Computed properties of Ca2RhPtZn (Imm2)

This crystal was built from Ca2IrPdZn (Imm2) by replacing Pd by Pt, then replacing Ir by Rh.

How was it computed?
Structure relaxed by r2SCAN in our DFT code. Relaxed separately: the hybrid HSE06 (our DFT code), PBEsol (our DFT code) and the machine-learned potential SevenNet-l3i5.

Computing times, on virtual CPUs of a shared AMD EPYC server
Method | k-points | One run
r2SCAN (our DFT code) | 10×10×10 | 2 min on 1 CPU
PBEsol (our DFT code) | 10×10×10 | 73 s on 1 CPU
MS0 (VASP) | 10×10×10 | not given
r2SCAN (our DFT code, second run) | 10×10×10 | 69 s on 1 CPU
HSE06 (our DFT code) | 8×8×8 | 65 s on 6 CPUs
SevenNet-l3i5 | n/a | under 1 s on 1 CPU
PBEsol+DMFT (w2dynamics) | 10×10×10 | not given
One run is the wall time to compute the 5-atom cell from scratch, at fixed geometry with those k-points, plus any analysis of its bands, orbitals and charges, which differs between methods. DMFT's k-points and times are for primitive cells, which can have fewer atoms, and one run covers its bands and all the iterations of its loop.

HSE06 tends to make a metal's bands too wide and its moments too large, so a GGA is often nearer to measurement. The density of states is a broadened average over interpolated bands, and can be 20% or more from the value at the Fermi level itself.

Where are the atoms?
data_Ca2RhPtZn
_symmetry_space_group_name_H-M 'Imm2'
_symmetry_Int_Tables_number 44
_cell_length_a 4.129
_cell_length_b 8.649
_cell_length_c 5.725
_cell_angle_alpha 90
_cell_angle_beta 90
_cell_angle_gamma 90
loop_
_atom_site_label
_atom_site_fract_x
_atom_site_fract_y
_atom_site_fract_z
Ca1 0 0.2988 0.998
Zn1 0 0.5 0.4893
Pt1 0 0 0.2631
Rh1 0 0 0.7355

What is known of its stability?
At 0 K, r2SCAN finds no imaginary vibration at the zone centre.

What does the calculation predict?
Property | Method and value
Formation energy (eV/atom) | r2SCAN gives −0.744, HSE06 gives −0.758, PBEsol gives −0.648, SevenNet-l3i5 gives −0.724
Volume per atom (Å³) | r2SCAN gives 20.44, HSE06 gives 20.74, PBEsol gives 20.00, SevenNet-l3i5 gives 21.05
Bulk modulus (GPa) | HSE06 gives 80, PBEsol gives 87, SevenNet-l3i5 gives 80
Density of states at E_F (states/eV per atom) | r2SCAN gives 0.34, HSE06 gives 0.28, PBEsol gives 0.37
Shear modulus (GPa) | HSE06 gives 34, PBEsol gives 36, SevenNet-l3i5 gives 29
Debye temperature from elasticity (K) | HSE06 gives 267, PBEsol gives 272, SevenNet-l3i5 gives 246
Highest phonon at Γ (cm⁻¹) | r2SCAN gives 220, HSE06 gives 216, PBEsol gives 228, SevenNet-l3i5 gives 213

It has no band gap in r2SCAN. It has none in HSE06 either. Dynamical mean-field theory (PBEsol+DMFT in w2dynamics; U = 4.5 eV and J = 0.67 eV on Rh d) describes the paramagnet at 600 K. Such results depend on U and J. The paramagnet is a Fermi liquid. It has a mass enhancement of 1.0 and no large unscreened d moment.